Tetragonal CuTa2O6 from first principles

This crystal was built from CuTa2O6 (P42/mnm) by rearranging the Cu and Ta atoms into a pattern of space group P-421m.

VASP relaxed the cell in r2SCAN, with PBE PAW potentials (O, Cu, Ta_pv), a 520 eV cutoff, Gaussian smearing of 0.1 eV. That geometry also served for the hybrid HSE06 (VASP).

Computing times, on virtual CPUs of a shared Intel Xeon server
Method | k-points | One run
r2SCAN (VASP) | 7×7×4 | 5.8 min on 16 CPUs
HLE17 (VASP) | 7×7×4 | 9.1 min on 8 CPUs
TPSSh (VASP) | 3×3×2 | 15 min on 16 CPUs
HSE06 (VASP) | 3×3×2 | 15 min on 16 CPUs
One run is the wall time to compute the 18-atom cell from scratch, at fixed geometry with those k-points, plus any analysis of its bands, orbitals and charges, which differs between methods. Semilocal runs correct the energies, forces and stresses of TPSSh (VASP) and HSE06 (VASP) for a coarse k-mesh, and a single run's time leaves them out.

A machine-learned potential finds that this structure, once disturbed, distorts and gains at least 9 meV per atom. The HSE06 k-mesh is coarse, which can put its gap about 0.05 eV off. Bulk CuTa2O6 (P-421m order) was computed with parallel spins. At its relaxed geometry under PBEsol, one antiparallel start ends about 45 meV per magnetic atom higher, and no other order was tried.

The crystal is tetragonal (P-421m). Its primitive cell in fractional coordinates:
a, b, c = 4.688, 4.688, 9.389 Å; α, β, γ = 90°, 90°, 90°
O 0.2977 0.2977 0.0147
O 0.7196 0.7196 0.0147
O 0.2056 0.8118 0.4967
O 0.8118 0.2056 0.4967
O 0.3118 0.3118 0.3366
O 0.7161 0.7161 0.6455
O 0.2196 0.7977 0.8187
O 0.8012 0.2161 0.1878
O 0.7056 0.7056 0.3366
O 0.3012 0.3012 0.6455
O 0.7977 0.2196 0.8187
O 0.2161 0.8012 0.1878
Cu 0.0087 0.0087 0.0035
Cu 0.5087 0.5087 0.8299
Ta 0.5087 0.5087 0.5029
Ta 0.0087 0.0087 0.3304
Ta 0.0087 0.0087 0.6884
Ta 0.5087 0.5087 0.1449

Property | Method and value
Band gap (eV) | r2SCAN gives 0.56, HSE06 gives 3.19
Formation energy (eV/atom) | r2SCAN gives −2.562
Spin moment per atom (μB) | r2SCAN gives 0.11, HSE06 gives 0.11
Volume per atom (Å³) | r2SCAN gives 11.47

In r2SCAN the valence edge is mainly Cu d and O p; the conduction edge is mainly Cu d. PBEsol+DMFT in the program w2dynamics has no result, as its Monte Carlo chains kept copper's hole in too low an orbital.

At 0 K, the machine-learned potential SevenNet-l3i5 finds it unstable against strain.